Relaxed structures: ZrTiAs2Te2

One point defect at a time was put into ZrTiAs2Te2: Ti vacancy; As-on-Ti antisite. The perfect cell has 30 atoms. Its lattice was held, and the atoms relaxed.

A neutral Ti vacancy in ZrTiAs2Te2 (Imm2), 30-atom cell, relaxed in r2SCAN:
{"group": "C2", "cell": {"a": 12.239, "b": 13.272, "c": 9.081, "beta": 117.98}, "sites": [["As", "4c", 0.0044, 0.4739, 0.7511], ["As", "4c", 0.0984, 0.9756, 0.1491], ["As", "4c", 0.1001, 0.9745, 0.6515], ["As", "4c", 0.1985, 0.4753, 0.5467], ["As", "4c", 0.2047, 0.4777, 0.05], ["Te", "2b", 0, 0.2758, 0.5], ["Te", "2b", 0, 0.6954, 0.5], ["Te", "4c", 0.0996, 0.7744, 0.9016], ["Te", "4c", 0.1041, 0.1941, 0.8967], ["Te", "4c", 0.1979, 0.2787, 0.3004], ["Te", "4c", 0.1989, 0.695, 0.2999], ["Ti", "4c", 0.0984, 0.8615, 0.3973], ["Ti", "4c", 0.2016, 0.3622, 0.7992], ["Zr", "2a", 0, 0.5914, 0], ["Zr", "4c", 0.0992, 0.1004, 0.4], ["Zr", "4c", 0.206, 0.6033, 0.7985]]}

A neutral Ti vacancy in ZrTiAs2Te2 (Imm2), 30-atom cell, relaxed in PBEsol:
{"group": "C2", "cell": {"a": 12.038, "b": 13.106, "c": 8.945, "beta": 117.52}, "sites": [["As", "4c", 0.0006, 0.4712, 0.751], ["As", "4c", 0.0975, 0.9755, 0.1468], ["As", "4c", 0.1018, 0.9754, 0.6534], ["As", "4c", 0.1966, 0.4755, 0.5449], ["As", "4c", 0.2034, 0.4741, 0.0537], ["Te", "2b", 0, 0.2775, 0.5], ["Te", "2b", 0, 0.6941, 0.5], ["Te", "4c", 0.0997, 0.776, 0.9018], ["Te", "4c", 0.1015, 0.1941, 0.8996], ["Te", "4c", 0.1992, 0.6944, 0.2998], ["Te", "4c", 0.1996, 0.2816, 0.3005], ["Ti", "4c", 0.0979, 0.8624, 0.3971], ["Ti", "4c", 0.2018, 0.3622, 0.7988], ["Zr", "2a", 0, 0.593, 0], ["Zr", "4c", 0.0996, 0.101, 0.3994], ["Zr", "4c", 0.2048, 0.6024, 0.7991]]}

A neutral As-on-Ti antisite in ZrTiAs2Te2 (Imm2), 30-atom cell, relaxed in r2SCAN:
30
Lattice="5.5035 2.6752 -6.636 5.5035 2.6752 6.636 7.338 -5.3504 0" pbc="T T T"
Zr 5.508 2.668 -6.631
As 11.02 -1.305 -4.979
As 7.353 1.323 -4.98
Ti 9.223 -2.672 -3.463
Ti 12.846 -2.65 -3.473
Ti 9.168 2.65 -3.473
Te 9.189 -0.01 -2.303
Te 12.825 0.01 -2.303
Te 5.497 0.064 -2.32
Te 11.022 -2.658 -1.258
Te 7.338 2.675 -1.287
Te 10.992 2.658 -1.258
Te 7.412 -2.681 -1.187
Zr 3.664 0.007 0.005
Zr 7.308 -0.018 -0.011
Zr 14.706 0.018 -0.011
Zr 11.007 0 0.099
As 9.064 -1.428 1.604
As 12.941 -1.422 1.595
As 9.073 1.422 1.595
As 12.951 1.428 1.604
As 9.157 -3.998 1.656
As 5.49 -1.37 1.657
As 5.506 1.348 1.654
As 9.17 4.002 1.654
As 11.007 0 3.014
Ti 7.287 -0.004 3.173
Te 11.014 -2.739 4.316
Te 7.338 2.675 4.312
Te 9.099 0.005 5.449

A neutral As-on-Ti antisite in ZrTiAs2Te2 (Imm2), 30-atom cell, relaxed in PBEsol:
30
Lattice="5.4038 2.6508 -6.5528 5.4038 2.6508 6.5528 7.205 -5.3016 0" pbc="T T T"
As 10.821 -1.285 -4.917
As 7.218 1.305 -4.914
Ti 9.058 -2.647 -3.425
Ti 12.612 -2.625 -3.434
Ti 9.003 2.625 -3.434
Te 9.026 -0.009 -2.297
Te 12.589 0.009 -2.297
Te 5.398 0.061 -2.323
Te 7.265 -2.657 -1.152
Te 10.819 -2.634 -1.226
Te 10.796 2.634 -1.226
Te 7.205 2.651 -1.248
Zr 3.598 0.008 0
Zr 7.174 -0.018 -0.013
Zr 14.441 0.018 -0.013
Zr 10.812 5.294 0
Zr 10.808 0 0.1
As 8.994 -3.956 1.639
As 5.39 -1.365 1.636
As 8.903 -1.419 1.597
As 12.707 -1.414 1.583
As 5.406 1.341 1.633
As 8.908 1.414 1.583
As 12.712 1.419 1.597
As 9.004 3.961 1.633
As 10.808 0 3.005
Ti 7.153 -0.004 3.127
Te 10.813 -2.712 4.23
Te 7.205 2.651 4.229
Te 8.946 0.006 5.4
